Ta3Zr5 (P4/mmm)

This crystal was built from Ta3Nb5 (P4/mmm) by replacing Nb by Zr.

The geometry is from r2SCAN (our DFT code, 500 eV cutoff) under symmetry constraints. Values from the hybrid HSE06 (our DFT code), PBEsol (our DFT code) and AM05 (VASP) follow a separate relaxation.

Computing times, on virtual CPUs of a shared AMD EPYC server
Method | k-points | One run
r2SCAN (our DFT code) | 11×11×3 | 44 s on 1 CPU
PBEsol (our DFT code) | 11×11×3 | 33 s on 1 CPU
AM05 (VASP) | 11×11×3 | not given
r2SCAN+D3(BJ)+SOC (our DFT code) | 11×11×3 | 63 s on 2 CPUs
HSE06 (our DFT code) | 9×9×3 | 42 s on 6 CPUs
One run is the wall time to compute the 8-atom cell from scratch, at fixed geometry with those k-points, plus any analysis of its bands, orbitals and charges, which differs between methods.

A machine-learned potential finds that this structure, once disturbed, distorts and gains at least 24 meV per atom. HSE06 tends to make a metal's bands too wide and its moments too large, so a GGA is often nearer to measurement. The density of states is a broadened average over interpolated bands, and can be 20% or more from the value at the Fermi level itself. A review of the runs doubts the density of states from HSE06 (our DFT code), as this method may have relaxed the cell to another structure than the given one. A review of the runs doubts the density of states from HSE06 (our DFT code), as the k-mesh, or the interpolation on it, may be too coarse.

The crystal is tetragonal (P4/mmm). Its primitive cell in POSCAR format:
Ta3Zr5
1.0
3.45 0 0
0 3.45 0
0 0 14.1284
Zr Ta
5 3
Direct
0 0 0.5
0 0 0.2603
0 0 0.7397
0.5 0.5 0.1166
0.5 0.5 0.8834
0 0 0
0.5 0.5 0.3811
0.5 0.5 0.6189

At 0 K, PBEsol finds no imaginary vibration at the zone centre. In r2SCAN it is unstable against its elements.

Property | r2SCAN | HSE06 | PBEsol | AM05
Formation energy (eV/atom) | 0.194 | 0.225 | 0.147 | 0.153
Volume per atom (Å³) | 21.02 | 21.41 | 20.20 | 20.21
Bulk modulus (GPa) | n/a | n/a | 120 | n/a
Density of states at E_F (states/eV per atom) | 1.62 | 1.17 | 1.66 | 1.65
Highest phonon at Γ (cm⁻¹) | n/a | n/a | 178 | n/a

It has no band gap in r2SCAN, and the states at the Fermi level are mainly Zr d and Ta d. It has none in HSE06 either. The machine-learned potential PET-MAD-S 1.6 has no result, as it relaxes the crystal to another structure.